Crystal record: TaNbS4 (I41md)

TaNbS4 was derived from NbO2 (P42/mnm) by replacing O by S, then replacing 50% of the Nb by Ta in an ordered pattern.

Our DFT code relaxed the cell in r2SCAN, with our DFT code's soft PAW datasets, plane waves to 500 eV, Gaussian smearing of 0.1 eV. A copy was also relaxed with the hybrid HSE06 (our DFT code), PBEsol (our DFT code) and the machine-learned potential PET-OMAD-S.

Computing times, on virtual CPUs of a shared AMD EPYC server
Method | k-points | One run
r2SCAN (our DFT code) | 6×6×6 | 82 s on 1 CPU
r2SCAN (VASP) | 6×6×6 | not given
PBEsol (our DFT code) | 6×6×6 | 41 s on 1 CPU
MS1 (VASP) | 6×6×6 | not given
MS2 (VASP) | 6×6×6 | not given
HSE06 (our DFT code) | 6×6×6 | 94 s on 8 CPUs
HISS (our DFT code) | 6×6×6 | 90 s on 8 CPUs
PET-OMAD-S | n/a | under 1 s on 1 CPU
PBEsol+DMFT (w2dynamics) | 6×6×6 | not given
One run is the wall time to compute the 12-atom cell from scratch, at fixed geometry with those k-points, plus any analysis of its bands, orbitals and charges, which differs between methods. DMFT's k-points and times are for primitive cells, which can have fewer atoms, and one run covers its bands and all the iterations of its loop.

The formation energy's elemental references include the S8 molecule. HSE06 tends to make a metal's bands too wide and its moments too large, so a GGA is often nearer to measurement. The density of states is a broadened average over interpolated bands, and can be 20% or more from the value at the Fermi level itself.

data_TaNbS4
_symmetry_space_group_name_H-M 'I41md'
_symmetry_Int_Tables_number 109
_cell_length_a 8.512
_cell_length_b 8.512
_cell_length_c 6.723
_cell_angle_alpha 90
_cell_angle_beta 90
_cell_angle_gamma 90
loop_
_atom_site_label
_atom_site_fract_x
_atom_site_fract_y
_atom_site_fract_z
S1 0 0.2949 0.0015
S2 0.205 0 0.2485
Ta1 0 0 0.0022
Nb1 0 0 0.4977

Property | r2SCAN | HSE06 | PBEsol | PET-OMAD-S
Formation energy (eV/atom) | −1.080 | −0.976 | −0.967 | −0.969
Volume per atom (Å³) | 20.29 | 20.06 | 19.73 | 19.55
Density of states within 0.4 eV of E_F (states/eV per atom) | 0.51 | 0.40 | 0.51 | n/a

It has no band gap in r2SCAN, and the states at the Fermi level are mainly Nb d, Ta d and S p. It has none in HSE06 either. Dynamical mean-field theory (PBEsol+DMFT in w2dynamics; U = 3 eV and J = 0.48 eV on Nb d; a static U of 3 eV on S p) describes the paramagnet at 600 K. Such results depend on U and J, and some true Mott insulators stay metals. The paramagnet is a Fermi liquid. It has a mass enhancement of 1.1 and no large unscreened d moment.

A sample of this composition has been made, with a cell that fits R3m (Hotje et al., 2005).

At 0 K, PBEsol finds it unstable against strain.